Relaxed structures: Rb2LiYCl6

In Rb2LiYCl6, every Cl atom was replaced by F or Br. Each began in the structure of Rb2LiYCl6, and the atoms and the lattice relaxed within its symmetry.

Rb2LiYCl6 (Fm-3m), relaxed in HSE06 (VASP):
{"group": "Fm-3m", "cell": {"a": 10.399}, "sites": [["Cl", "24e", 0, 0, 0.2482], ["Li", "4a", 0, 0, 0], ["Rb", "8c", 0.25, 0.25, 0.25], ["Y", "4b", 0, 0, 0.5]]}

Rb2LiYCl6 (Fm-3m), relaxed in PBEsol (Quantum ESPRESSO):
{"group": "Fm-3m", "cell": {"a": 10.237}, "sites": [["Cl", "24e", 0, 0, 0.2463], ["Li", "4a", 0, 0, 0], ["Rb", "8c", 0.25, 0.25, 0.25], ["Y", "4b", 0, 0, 0.5]]}

Rb2LiYCl6 (Fm-3m), relaxed in r2SCAN (VASP):
{"group": "Fm-3m", "cell": {"a": 10.324}, "sites": [["Cl", "24e", 0, 0, 0.2465], ["Li", "4a", 0, 0, 0], ["Rb", "8c", 0.25, 0.25, 0.25], ["Y", "4b", 0, 0, 0.5]]}

Rb2LiYCl6 (Fm-3m), relaxed in LDA (GPAW):
{"group": "Fm-3m", "cell": {"a": 10.018}, "sites": [["Cl", "24e", 0, 0, 0.2442], ["Li", "4a", 0, 0, 0], ["Rb", "8c", 0.25, 0.25, 0.25], ["Y", "4b", 0, 0, 0.5]]}

Rb2LiYCl6 (Fm-3m), relaxed in mBEEF (VASP):
{"group": "Fm-3m", "cell": {"a": 10.409}, "sites": [["Cl", "24e", 0, 0, 0.2476], ["Li", "4a", 0, 0, 0], ["Rb", "8c", 0.25, 0.25, 0.25], ["Y", "4b", 0, 0, 0.5]]}

Rb2LiYF6 (Fm-3m), relaxed in HSE06 (VASP):
{"group": "Fm-3m", "cell": {"a": 8.599}, "sites": [["F", "24e", 0, 0, 0.2482], ["Li", "4a", 0, 0, 0], ["Rb", "8c", 0.25, 0.25, 0.25], ["Y", "4b", 0, 0, 0.5]]}

Rb2LiYF6 (Fm-3m), relaxed in PBEsol (Quantum ESPRESSO):
{"group": "Fm-3m", "cell": {"a": 8.513}, "sites": [["F", "24e", 0, 0, 0.2467], ["Li", "4a", 0, 0, 0], ["Rb", "8c", 0.25, 0.25, 0.25], ["Y", "4b", 0, 0, 0.5]]}

Rb2LiYF6 (Fm-3m), relaxed in r2SCAN (VASP):
{"group": "Fm-3m", "cell": {"a": 8.507}, "sites": [["F", "24e", 0, 0, 0.2452], ["Li", "4a", 0, 0, 0], ["Rb", "8c", 0.25, 0.25, 0.25], ["Y", "4b", 0, 0, 0.5]]}

Rb2LiYF6 (Fm-3m), relaxed in LDA (GPAW):
{"group": "Fm-3m", "cell": {"a": 8.305}, "sites": [["F", "24e", 0, 0, 0.244], ["Li", "4a", 0, 0, 0], ["Rb", "8c", 0.25, 0.25, 0.25], ["Y", "4b", 0, 0, 0.5]]}

Rb2LiYF6 (Fm-3m), relaxed in mBEEF (VASP):
{"group": "Fm-3m", "cell": {"a": 8.597}, "sites": [["F", "24e", 0, 0, 0.2469], ["Li", "4a", 0, 0, 0], ["Rb", "8c", 0.25, 0.25, 0.25], ["Y", "4b", 0, 0, 0.5]]}

Rb2LiYBr6 (Fm-3m), unstable to distortion according to a learned potential, relaxed in HSE06 (VASP):
{"group": "Fm-3m", "cell": {"a": 11.018}, "sites": [["Br", "24e", 0, 0, 0.2484], ["Li", "4a", 0, 0, 0], ["Rb", "8c", 0.25, 0.25, 0.25], ["Y", "4b", 0, 0, 0.5]]}

Rb2LiYBr6 (Fm-3m), unstable to distortion according to a learned potential, relaxed in PBEsol (Quantum ESPRESSO):
{"group": "Fm-3m", "cell": {"a": 10.832}, "sites": [["Br", "24e", 0, 0, 0.2464], ["Li", "4a", 0, 0, 0], ["Rb", "8c", 0.25, 0.25, 0.25], ["Y", "4b", 0, 0, 0.5]]}

Rb2LiYBr6 (Fm-3m), unstable to distortion according to a learned potential, relaxed in r2SCAN (VASP):
{"group": "Fm-3m", "cell": {"a": 10.956}, "sites": [["Br", "24e", 0, 0, 0.247], ["Li", "4a", 0, 0, 0], ["Rb", "8c", 0.25, 0.25, 0.25], ["Y", "4b", 0, 0, 0.5]]}

Rb2LiYBr6 (Fm-3m), unstable to distortion according to a learned potential, relaxed in LDA (GPAW):
{"group": "Fm-3m", "cell": {"a": 10.612}, "sites": [["Br", "24e", 0, 0, 0.2445], ["Li", "4a", 0, 0, 0], ["Rb", "8c", 0.25, 0.25, 0.25], ["Y", "4b", 0, 0, 0.5]]}

Rb2LiYBr6 (Fm-3m), unstable to distortion according to a learned potential, relaxed in mBEEF (VASP):
{"group": "Fm-3m", "cell": {"a": 11.033}, "sites": [["Br", "24e", 0, 0, 0.2478], ["Li", "4a", 0, 0, 0], ["Rb", "8c", 0.25, 0.25, 0.25], ["Y", "4b", 0, 0, 0.5]]}

Rb2LiYBr6 (Fm-3m), held on the lattice of Rb2LiYCl6, relaxed in HSE06 (VASP):
{"group": "Fm-3m", "cell": {"a": 10.399}, "sites": [["Br", "24e", 0, 0, 0.2417], ["Li", "4a", 0, 0, 0], ["Rb", "8c", 0.25, 0.25, 0.25], ["Y", "4b", 0, 0, 0.5]]}

Rb2LiYBr6 (Fm-3m), held on the lattice of Rb2LiYCl6, relaxed in PBEsol (Quantum ESPRESSO):
{"group": "Fm-3m", "cell": {"a": 10.236}, "sites": [["Br", "24e", 0, 0, 0.2403], ["Li", "4a", 0, 0, 0], ["Rb", "8c", 0.25, 0.25, 0.25], ["Y", "4b", 0, 0, 0.5]]}

Rb2LiYBr6 (Fm-3m), held on the lattice of Rb2LiYCl6, relaxed in r2SCAN (VASP):
{"group": "Fm-3m", "cell": {"a": 10.324}, "sites": [["Br", "24e", 0, 0, 0.2407], ["Li", "4a", 0, 0, 0], ["Rb", "8c", 0.25, 0.25, 0.25], ["Y", "4b", 0, 0, 0.5]]}

Rb2LiYBr6 (Fm-3m), held on the lattice of Rb2LiYCl6, relaxed in LDA (GPAW):
{"group": "Fm-3m", "cell": {"a": 10.018}, "sites": [["Br", "24e", 0, 0, 0.239], ["Li", "4a", 0, 0, 0], ["Rb", "8c", 0.25, 0.25, 0.25], ["Y", "4b", 0, 0, 0.5]]}

Rb2LiYBr6 (Fm-3m), held on the lattice of Rb2LiYCl6, relaxed in mBEEF (VASP):
{"group": "Fm-3m", "cell": {"a": 10.41}, "sites": [["Br", "24e", 0, 0, 0.2416], ["Li", "4a", 0, 0, 0], ["Rb", "8c", 0.25, 0.25, 0.25], ["Y", "4b", 0, 0, 0.5]]}
